Relaxed structures: Rb2ZrClBr5

In Rb2ZrClBr5, a fraction x of the Br atoms was replaced by I. Every composition used one cell of 9 atoms with 5 of these sites, and the atoms and the lattice relaxed.

Rb2ZrClBr5 (I4mm), relaxed in LDA (VASP):
{"group": "I4mm", "cell": {"a": 7.287, "c": 10.129}, "sites": [["Br", "2a", 0, 0, 0.4959], ["Br", "8c", 0.2477, 0.2477, 0.2486], ["Cl", "2a", 0, 0, 0.9921], ["Rb", "4b", 0, 0.5, 0.4997], ["Zr", "2a", 0, 0, 0.7523]]}

Rb2ZrClBr5 (I4mm), relaxed in mBEEF (VASP):
{"group": "I4mm", "cell": {"a": 7.699, "c": 10.701}, "sites": [["Br", "2a", 0, 0, 0.5058], ["Br", "8c", 0.242, 0.242, 0.749], ["Cl", "2a", 0, 0, 0.9809], ["Rb", "4b", 0, 0.5, 0.4998], ["Zr", "2a", 0, 0, 0.7517]]}

Rb2ZrClBr5 (I4mm), relaxed in r2SCAN+rVV10+SOC (our DFT code):
{"group": "I4mm", "cell": {"a": 7.479, "c": 10.403}, "sites": [["Br", "2a", 0, 0, 0.4996], ["Br", "8c", 0.2486, 0.2486, 0.7489], ["Cl", "2a", 0, 0, 0.988], ["Rb", "4b", 0, 0.5, 0.4996], ["Zr", "2a", 0, 0, 0.752]]}

Rb2ZrClBr5 (I4mm), relaxed in B3PW91 (VASP):
{"group": "I4mm", "cell": {"a": 7.794, "c": 10.868}, "sites": [["Br", "2a", 0, 0, 0.5088], ["Br", "8c", 0.2392, 0.2392, 0.7495], ["Cl", "2a", 0, 0, 0.9767], ["Rb", "4b", 0, 0.5, 0.4998], ["Zr", "2a", 0, 0, 0.7514]]}

Rb2ZrClI2Br3 (Fmm2), unstable to distortion according to a learned potential, relaxed in PBEsol (our DFT code):
{"group": "Fmm2", "cell": {"a": 10.869, "b": 11.136, "c": 10.62}, "sites": [["Br", "4a", 0, 0, 0.4937], ["Br", "8d", 0.2403, 0, 0.2495], ["Cl", "4a", 0, 0, 0.0194], ["I", "8c", 0, 0.2424, 0.7516], ["Rb", "8b", 0.25, 0.25, 0.0011], ["Zr", "4a", 0, 0, 0.2482]]}

Rb2ZrClI2Br3 (Fmm2), unstable to distortion according to a learned potential, relaxed in r2SCAN (our DFT code):
{"group": "Fmm2", "cell": {"a": 11.051, "b": 11.349, "c": 10.765}, "sites": [["Br", "4a", 0, 0, 0.492], ["Br", "8d", 0.238, 0, 0.2494], ["Cl", "4a", 0, 0, 0.0211], ["I", "8c", 0, 0.2449, 0.7516], ["Rb", "8b", 0.25, 0.25, 0.0012], ["Zr", "4a", 0, 0, 0.2483]]}

Rb2ZrClI2Br3 (Fmm2), unstable to distortion according to a learned potential, relaxed in LDA (VASP):
{"group": "Fmm2", "cell": {"a": 10.583, "b": 10.881, "c": 10.271}, "sites": [["Br", "4a", 0, 0, 0.4995], ["Br", "8d", 0.2454, 0, 0.2493], ["Cl", "4a", 0, 0, 0.012], ["I", "8c", 0, 0.2387, 0.7524], ["Rb", "8b", 0.25, 0.25, 0.0017], ["Zr", "4a", 0, 0, 0.2475]]}

Rb2ZrClI2Br3 (Fmm2), unstable to distortion according to a learned potential, relaxed in mBEEF (VASP):
{"group": "Fmm2", "cell": {"a": 11.183, "b": 11.533, "c": 10.868}, "sites": [["Br", "4a", 0, 0, 0.4893], ["Br", "8d", 0.235, 0, 0.2496], ["Cl", "4a", 0, 0, 0.0237], ["I", "8c", 0, 0.2487, 0.7516], ["Rb", "8b", 0.25, 0.25, 0.001], ["Zr", "4a", 0, 0, 0.2483]]}

Rb2ZrClI2Br3 (Fmm2), unstable to distortion according to a learned potential, relaxed in r2SCAN+rVV10+SOC (our DFT code):
{"group": "Fmm2", "cell": {"a": 10.869, "b": 11.163, "c": 10.562}, "sites": [["Br", "4a", 0, 0, 0.4956], ["Br", "8d", 0.2416, 0, 0.2494], ["Cl", "4a", 0, 0, 0.0164], ["I", "8c", 0, 0.2419, 0.7519], ["Rb", "8b", 0.25, 0.25, 0.0016], ["Zr", "4a", 0, 0, 0.2478]]}

Rb2ZrClI2Br3 (Fmm2), unstable to distortion according to a learned potential, relaxed in B3PW91 (VASP):
{"group": "Fmm2", "cell": {"a": 11.294, "b": 11.621, "c": 11.064}, "sites": [["Br", "4a", 0, 0, 0.4858], ["Br", "8d", 0.2325, 0, 0.2497], ["Cl", "4a", 0, 0, 0.0284], ["I", "8c", 0, 0.2495, 0.2507], ["Rb", "8b", 0.25, 0.25, 0.0009], ["Zr", "4a", 0, 0, 0.2486]]}

Rb2ZrClI3Br2 (Cm), relaxed in PBEsol (our DFT code):
{"group": "Cm", "cell": {"a": 10.457, "b": 11.472, "c": 7.579, "beta": 132.67}, "sites": [["Br", "2a", 0.0376, 0.5, 0.4694], ["Br", "2a", 0.4506, 0, 0.9091], ["Cl", "2a", 0.079, 0, 0.1104], ["I", "2a", 0.4549, 0.5, 0.5118], ["I", "4b", 0.2511, 0.2502, 0.9999], ["Rb", "4b", 0.2409, 0.2302, 0.4923], ["Zr", "2a", 0.2596, 0, 0.0149]]}

Rb2ZrClI3Br2 (Cm), relaxed in LDA (VASP):
{"group": "Cm", "cell": {"a": 10.03, "b": 11.238, "c": 7.351, "beta": 132.37}, "sites": [["Br", "2a", 0.044, 0.5, 0.481], ["Br", "2a", 0.4582, 0, 0.9086], ["Cl", "2a", 0.0691, 0, 0.1093], ["I", "2a", 0.4479, 0.5, 0.5029], ["I", "4b", 0.2508, 0.2538, 0.9982], ["Rb", "4b", 0.2428, 0.2279, 0.4931], ["Zr", "2a", 0.2593, 0, 0.0155]]}

Rb2ZrClI3Br2 (Cm), relaxed in mBEEF (VASP):
{"group": "Cm", "cell": {"a": 10.835, "b": 11.817, "c": 7.793, "beta": 132.38}, "sites": [["Br", "2a", 0.0323, 0.5, 0.4556], ["Br", "2a", 0.4373, 0, 0.8976], ["Cl", "2a", 0.0919, 0, 0.12], ["I", "2a", 0.4598, 0.5, 0.5273], ["I", "4b", 0.253, 0.2455, 0.0014], ["Rb", "4b", 0.2391, 0.2321, 0.4907], ["Zr", "2a", 0.2601, 0, 0.0152]]}

Rb2ZrClI3Br2 (Cm), relaxed in r2SCAN+rVV10+SOC (our DFT code):
{"group": "Cm", "cell": {"a": 10.331, "b": 11.548, "c": 7.562, "beta": 132.42}, "sites": [["Br", "2a", 0.037, 0.5, 0.4736], ["Br", "2a", 0.4553, 0, 0.9118], ["Cl", "2a", 0.0711, 0, 0.1047], ["I", "2a", 0.4536, 0.5, 0.509], ["I", "4b", 0.2516, 0.2504, 0.9994], ["Rb", "4b", 0.2434, 0.2284, 0.4937], ["Zr", "2a", 0.2588, 0, 0.0147]]}

Rb2ZrClI3Br2 (Cm), relaxed in B3PW91 (VASP):
{"group": "Cm", "cell": {"a": 11.211, "b": 11.825, "c": 7.899, "beta": 132.1}, "sites": [["Br", "2a", 0.0318, 0.5, 0.4424], ["Br", "2a", 0.4222, 0, 0.8813], ["Cl", "2a", 0.11, 0, 0.1363], ["I", "2a", 0.4654, 0.5, 0.5419], ["I", "4b", 0.2568, 0.2446, 0.007], ["Rb", "4b", 0.2303, 0.2354, 0.4841], ["Zr", "2a", 0.2622, 0, 0.016]]}

Rb2ZrClI4Br (I4mm), unstable to distortion according to a learned potential, relaxed in PBEsol (our DFT code):
{"group": "I4mm", "cell": {"a": 8.123, "c": 10.447}, "sites": [["Br", "2a", 0, 0, 0.5038], ["Cl", "2a", 0, 0, 0.9823], ["I", "8c", 0.2494, 0.2494, 0.7495], ["Rb", "4b", 0, 0.5, 0.4995], ["Zr", "2a", 0, 0, 0.7513]]}

Rb2ZrClI4Br (I4mm), unstable to distortion according to a learned potential, relaxed in r2SCAN (our DFT code):
{"group": "I4mm", "cell": {"a": 8.302, "c": 10.583}, "sites": [["Br", "2a", 0, 0, 0.5054], ["Cl", "2a", 0, 0, 0.9806], ["I", "8c", 0.2464, 0.2464, 0.7495], ["Rb", "4b", 0, 0.5, 0.4995], ["Zr", "2a", 0, 0, 0.7512]]}

Rb2ZrClI4Br (I4mm), unstable to distortion according to a learned potential, relaxed in LDA (VASP):
{"group": "I4mm", "cell": {"a": 7.979, "c": 9.994}, "sites": [["Br", "2a", 0, 0, 0.4954], ["Cl", "2a", 0, 0, 0.9922], ["I", "8c", 0.2477, 0.2477, 0.249], ["Rb", "4b", 0, 0.5, 0.4994], ["Zr", "2a", 0, 0, 0.7519]]}

Rb2ZrClI4Br (I4mm), unstable to distortion according to a learned potential, relaxed in mBEEF (VASP):
{"group": "I4mm", "cell": {"a": 8.434, "c": 10.686}, "sites": [["Br", "2a", 0, 0, 0.5083], ["Cl", "2a", 0, 0, 0.9778], ["I", "8c", 0.2428, 0.2428, 0.7494], ["Rb", "4b", 0, 0.5, 0.4996], ["Zr", "2a", 0, 0, 0.7512]]}

Rb2ZrClI4Br (I4mm), unstable to distortion according to a learned potential, relaxed in r2SCAN+rVV10+SOC (our DFT code):
{"group": "I4mm", "cell": {"a": 8.182, "c": 10.329}, "sites": [["Br", "2a", 0, 0, 0.5005], ["Cl", "2a", 0, 0, 0.9867], ["I", "8c", 0.2493, 0.2493, 0.7492], ["Rb", "4b", 0, 0.5, 0.4993], ["Zr", "2a", 0, 0, 0.7517]]}

Rb2ZrClI4Br (I4mm), unstable to distortion according to a learned potential, relaxed in B3PW91 (VASP):
{"group": "I4mm", "cell": {"a": 8.431, "c": 10.981}, "sites": [["Br", "2a", 0, 0, 0.5137], ["Cl", "2a", 0, 0, 0.9712], ["I", "8c", 0.2424, 0.2424, 0.7497], ["Rb", "4b", 0, 0.5, 0.4999], ["Zr", "2a", 0, 0, 0.7508]]}

Rb2ZrClI5 (I4mm), unstable to distortion according to a learned potential, relaxed in PBEsol (our DFT code):
{"group": "I4mm", "cell": {"a": 8.118, "c": 10.936}, "sites": [["Cl", "2a", 0, 0, 0.9778], ["I", "2a", 0, 0, 0.4972], ["I", "8c", 0.2486, 0.2486, 0.7503], ["Rb", "4b", 0, 0.5, 0.0006], ["Zr", "2a", 0, 0, 0.7571]]}

Rb2ZrClI5 (I4mm), unstable to distortion according to a learned potential, relaxed in r2SCAN (our DFT code):
{"group": "I4mm", "cell": {"a": 8.301, "c": 11.108}, "sites": [["Cl", "2a", 0, 0, 0.9754], ["I", "2a", 0, 0, 0.4989], ["I", "8c", 0.2455, 0.2455, 0.7506], ["Rb", "4b", 0, 0.5, 0.0005], ["Zr", "2a", 0, 0, 0.7567]]}

Rb2ZrClI5 (I4mm), unstable to distortion according to a learned potential, relaxed in LDA (VASP):
{"group": "I4mm", "cell": {"a": 7.951, "c": 10.561}, "sites": [["Cl", "2a", 0, 0, 0.9864], ["I", "2a", 0, 0, 0.4922], ["I", "8c", 0.248, 0.248, 0.2491], ["Rb", "4b", 0, 0.5, 0.0002], ["Zr", "2a", 0, 0, 0.7586]]}

Rb2ZrClI5 (I4mm), unstable to distortion according to a learned potential, relaxed in mBEEF (VASP):
{"group": "I4mm", "cell": {"a": 8.43, "c": 11.184}, "sites": [["Cl", "2a", 0, 0, 0.9735], ["I", "2a", 0, 0, 0.5011], ["I", "8c", 0.2418, 0.2418, 0.7503], ["Rb", "4b", 0, 0.5, 0.0008], ["Zr", "2a", 0, 0, 0.7568]]}

Rb2ZrClI5 (I4mm), unstable to distortion according to a learned potential, relaxed in r2SCAN+rVV10+SOC (our DFT code):
{"group": "I4mm", "cell": {"a": 8.168, "c": 10.875}, "sites": [["Cl", "2a", 0, 0, 0.9813], ["I", "2a", 0, 0, 0.4957], ["I", "8c", 0.2487, 0.2487, 0.7497], ["Rb", "4b", 0, 0.5, 0.0004], ["Zr", "2a", 0, 0, 0.7577]]}

Rb2ZrClI5 (I4mm), unstable to distortion according to a learned potential, relaxed in B3PW91 (VASP):
{"group": "I4mm", "cell": {"a": 8.444, "c": 11.426}, "sites": [["Cl", "2a", 0, 0, 0.9677], ["I", "2a", 0, 0, 0.5046], ["I", "8c", 0.2412, 0.2412, 0.7514], ["Rb", "4b", 0, 0.5, 0.0002], ["Zr", "2a", 0, 0, 0.7561]]}
